Relaxed structures: V3Si

In V3Si, one Si atom in 8 was replaced by Ga or As. All runs used one cell of 32 atoms, in which the atoms and the lattice relaxed.

V3Si (Pm-3n), relaxed in MS-PBEl (VASP):
{"group": "Pm-3n", "cell": {"a": 4.692}, "sites": [["Si", "2a", 0, 0, 0], ["V", "6c", 0, 0.5, 0.25]]}

Ga substituting for Si in V3Si (Pm-3n), 1 in 8, relaxed in r2SCAN (our DFT code):
{"group": "Im-3", "cell": {"a": 9.375}, "sites": [["Ga", "2a", 0, 0, 0], ["Si", "6b", 0, 0, 0.5], ["Si", "8c", 0.25, 0.25, 0.25], ["V", "24g", 0, 0.2493, 0.3737], ["V", "24g", 0, 0.2552, 0.1256]]}

Ga substituting for Si in V3Si (Pm-3n), 1 in 8, relaxed in PBEsol (our DFT code):
{"group": "Im-3", "cell": {"a": 9.318}, "sites": [["Ga", "2a", 0, 0, 0], ["Si", "6b", 0, 0, 0.5], ["Si", "8c", 0.25, 0.25, 0.25], ["V", "24g", 0, 0.2495, 0.3729], ["V", "24g", 0, 0.2547, 0.1265]]}

Ga substituting for Si in V3Si (Pm-3n), 1 in 8, relaxed in r2SCAN+SOC (our DFT code):
{"group": "Im-3", "cell": {"a": 9.376}, "sites": [["Ga", "2a", 0, 0, 0], ["Si", "6b", 0, 0, 0.5], ["Si", "8c", 0.25, 0.25, 0.25], ["V", "24g", 0, 0.2493, 0.3737], ["V", "24g", 0, 0.2552, 0.1256]]}

Ga substituting for Si in V3Si (Pm-3n), 1 in 8, relaxed in MS-PBEl (VASP):
{"group": "Im-3", "cell": {"a": 9.405}, "sites": [["Ga", "2a", 0, 0, 0], ["Si", "6b", 0, 0, 0.5], ["Si", "8c", 0.25, 0.25, 0.25], ["V", "24g", 0, 0.2494, 0.3739], ["V", "24g", 0, 0.2551, 0.1254]]}

Ga substituting for Si in V3Si (Pm-3n), 1 in 8, relaxed in HSE06 (our DFT code):
{"group": "Im-3", "cell": {"a": 9.35}, "sites": [["Ga", "2a", 0, 0, 0], ["Si", "6b", 0, 0, 0.5], ["Si", "8c", 0.25, 0.25, 0.25], ["V", "24g", 0, 0.2474, 0.3729], ["V", "24g", 0, 0.2597, 0.1235]]}

As substituting for Si in V3Si (Pm-3n), 1 in 8, relaxed in r2SCAN (our DFT code):
{"group": "Im-3", "cell": {"a": 9.364}, "sites": [["As", "2a", 0, 0, 0], ["Si", "6b", 0, 0, 0.5], ["Si", "8c", 0.25, 0.25, 0.25], ["V", "24g", 0, 0.2503, 0.3745], ["V", "24g", 0, 0.2523, 0.1265]]}

As substituting for Si in V3Si (Pm-3n), 1 in 8, relaxed in PBEsol (our DFT code):
{"group": "Im-3", "cell": {"a": 9.306}, "sites": [["As", "2a", 0, 0, 0], ["Si", "6b", 0, 0, 0.5], ["Si", "8c", 0.25, 0.25, 0.25], ["V", "24g", 0, 0.2503, 0.3744], ["V", "24g", 0, 0.2519, 0.1266]]}

As substituting for Si in V3Si (Pm-3n), 1 in 8, relaxed in r2SCAN+SOC (our DFT code):
{"group": "Im-3", "cell": {"a": 9.364}, "sites": [["As", "2a", 0, 0, 0], ["Si", "6b", 0, 0, 0.5], ["Si", "8c", 0.25, 0.25, 0.25], ["V", "24g", 0, 0.2503, 0.3746], ["V", "24g", 0, 0.2523, 0.1264]]}

As substituting for Si in V3Si (Pm-3n), 1 in 8, relaxed in MS-PBEl (VASP):
{"group": "Im-3", "cell": {"a": 9.391}, "sites": [["As", "2a", 0, 0, 0], ["Si", "6b", 0, 0, 0.5], ["Si", "8c", 0.25, 0.25, 0.25], ["V", "24g", 0, 0.2504, 0.3753], ["V", "24g", 0, 0.2509, 0.1263]]}

As substituting for Si in V3Si (Pm-3n), 1 in 8, relaxed in HSE06 (our DFT code):
{"group": "Im-3", "cell": {"a": 9.334}, "sites": [["As", "2a", 0, 0, 0], ["Si", "6b", 0, 0, 0.5], ["Si", "8c", 0.25, 0.25, 0.25], ["V", "24g", 0, 0.2503, 0.375], ["V", "24g", 0, 0.2525, 0.1255]]}
